Crystal record: HfTaS3Se (P3m1)

HfTaS3Se was modelled from MoReS3Se (P3m1; itself made from MoS2 by substitution) by replacing Mo by Hf, then replacing Re by Ta.

How was it computed?
VASP relaxed the cell in PBE+D3(BJ), with PBE PAW potentials (S, Se, Hf_pv, Ta_pv), a 450 eV cutoff, Gaussian smearing of 0.1 eV.

Computing times, on virtual CPUs of a shared server
Method | k-points | One run
PBE+D3(BJ) (VASP) | 13×13×3 | 1.7 min on 1 CPU
One run is the wall time to compute the 6-atom cell from scratch, at fixed geometry with those k-points, plus any analysis of its bands, orbitals and charges, which differs between methods.

The density of states is a broadened average over interpolated bands, and can be 20% or more from the value at the Fermi level itself. The formation energy's elemental references include the S8 molecule.

Where are the atoms?
The crystal is trigonal (P3m1). Its primitive cell in POSCAR format:
HfTaS3Se
1.0
2.9669 0 -1.7129
-2.9669 0 -1.7129
0 12.1943 0
S Se Hf Ta
3 1 1 1
Direct
0.6667 0.3333 0.6281
0.6667 0.3333 0.8786
0.3333 0.6667 0.1138
0.3333 0.6667 0.3856
0.6667 0.3333 0.2404
0.3333 0.6667 0.7535

What does the calculation predict?
Property | PBE+D3(BJ)
Formation energy (eV/atom) | −1.202
Volume per atom (Å³) | 20.66
Density of states at E_F (states/eV per atom) | 0.46

It has no band gap in PBE+D3(BJ), and the states at the Fermi level are mainly Ta d.